Monoclinic GdWO4Cl from first principles

The starting structure is Materials Project mp-555084.

Method
VASP relaxed the atoms and the lattice in PBE+U, with PBE PAW potentials (O, Cl, Gd, W_sv), a 520 eV cutoff, Gaussian smearing of 0.05 eV, U = 6.2 eV on W d, U = 6 eV on Gd f and 4×4×4 k-points along the computed cell's own vectors. The spins are collinear and spin–orbit coupling is left out, so no moment has an orbital part. An atom's moment is the part within a sphere round it, so the atoms' moments needn't add up to the cell's. In a test, a search of spin orders like the one below ended with antiparallel spins for three in four known antiferromagnets, and with parallel ones for seven in eight ferromagnets.

Computing times, on virtual CPUs of a shared server
Method | k-points | Work | Runs | Total CPU time
PBE+U (VASP) | 4×4×4 | 1 cell of 14 atoms, relaxed | 5 | 10 h
A total includes any relaxation, mostly from another method's geometry, and further runs for band edges, spin states, other properties or references, whose cells and meshes can differ.

The PBE+U formation energy is against the pure elements, each relaxed by the same method but with no U on W. It includes the fitted corrections of Wang et al. (2021) that the Materials Project uses: −0.687 eV for each O, −0.614 eV for each Cl and −4.438 eV for each W. In a test on known compounds, such values lay typically 0.05 eV per atom from measured enthalpies, and over 0.18 in one case of ten. It doesn't show whether the crystal is stable against other compounds.

Structure
The crystal is monoclinic (C2/m). Its 14-atom cell in extended XYZ format, in Å:
14
Lattice="5.2395 -3.7271 -0.0063 5.2395 3.7271 -0.0063 -2.1277 0 6.7147" pbc="T T T"
O 3.984 0 5.399
O 4.368 0 1.303
O 1.346 -1.416 5.664
O 7.006 1.416 1.038
O 1.346 1.416 5.664
O 7.006 -1.416 1.038
O 6.246 0 3.57
O 2.106 0 3.132
Cl 9.871 0 1.542
Cl -1.52 0 5.16
Gd 2.076 0 0.785
Gd 6.276 0 5.917
W 2.241 0 4.923
W 6.11 0 1.78

Spin moments in μB, in the same order of atoms:
PBE+U: −0.01 −0.01 −0.01 −0.01 −0.01 −0.01 −0.01 −0.01 −0.02 −0.02 6.84 6.84 0.00 0.00

Results
Net spin moment of the 14-atom cell: PBE+U gives 14.00 μB
Formation energy: PBE+U gives −2.742 eV/atom
Volume: PBE+U gives 18.73 Å³ per atom

In PBE+U the state given has parallel spins, and a gap at the computed k-points. Its spins started with sizes of 7 μB on Gd and 0.6 μB on W. The crystal was first relaxed from a start with parallel spins, and two other patterns of signs were then tried at that geometry. The first state is the one given. The nearest other had antiparallel spins that cancel, and lay within 1 meV per atom of Gd of it, above or below. So small a difference leaves the true order open. The relaxation kept the symmetry of the atoms and their starting spins. Any distortions of under 0.02 Å were then averaged out.